Computed properties of Cd2HfGeO6 (R3)

This crystal was built from Cd2SnGeO6 (R3; itself made from ZnSnO3 by substitution) by replacing Sn by Hf.

How was it computed?
The geometry is from PBE (VASP, 520 eV cutoff) under symmetry constraints. Single-point runs followed with the hybrid HSE06@PBE (GPAW). Values from the machine-learned potential PET-MAD-S 1.6 follow a separate relaxation.

Computing times, on virtual CPUs of a shared server
Method | k-points | One run
PBE (VASP) | 7×7×7 | not given
HSE06@PBE (GPAW) | 4×4×4 | 6.4 min on 8 CPUs
PET-MAD-S 1.6 | n/a | under 1 s on 1 CPU
One run is the wall time to compute the 10-atom cell from scratch, at fixed geometry with those k-points, plus any analysis of its bands, orbitals and charges, which differs between methods.

In PBE, the valence edge lies off the points of symmetry and was only roughly located, which at times puts the hole mass 10% or more off.

What does the calculation predict?
Property | Method and value
Band gap (eV) | PBE gives 1.90, HSE06@PBE gives 3.36
Formation energy (eV/atom) | PBE gives −1.952
Volume per atom (Å³) | PBE gives 12.70, PET-MAD-S 1.6 gives 12.16
Bulk modulus (GPa) | PET-MAD-S 1.6 gives 161
Harmonic-mean electron mass (m_e) | PBE gives 0.268
Harmonic-mean hole mass (m_e) | PBE gives 1.27

In PBE the gap is indirect; the valence edge is mainly O p; the conduction edge is mainly Cd s and O s.

What is known of its stability?
At 0 K, PET-MAD-S 1.6 finds no imaginary vibration in a supercell of 80 atoms.

Where are the atoms?
The crystal is trigonal (R3). Its primitive cell in POSCAR format:
Cd2HfGeO6
1.0
-2.6988 1.5581 -5.0343
2.6988 1.5581 -5.0343
0 -3.1163 -5.0343
O Ge Cd Hf
6 1 2 1
Direct
0.0341 0.4632 0.7851
0.7851 0.0341 0.4632
0.4632 0.7851 0.0341
0.9599 0.5771 0.185
0.5771 0.185 0.9599
0.185 0.9599 0.5771
0.8442 0.8442 0.8442
0.3656 0.3656 0.3656
0.6328 0.6328 0.6328
0.1529 0.1529 0.1529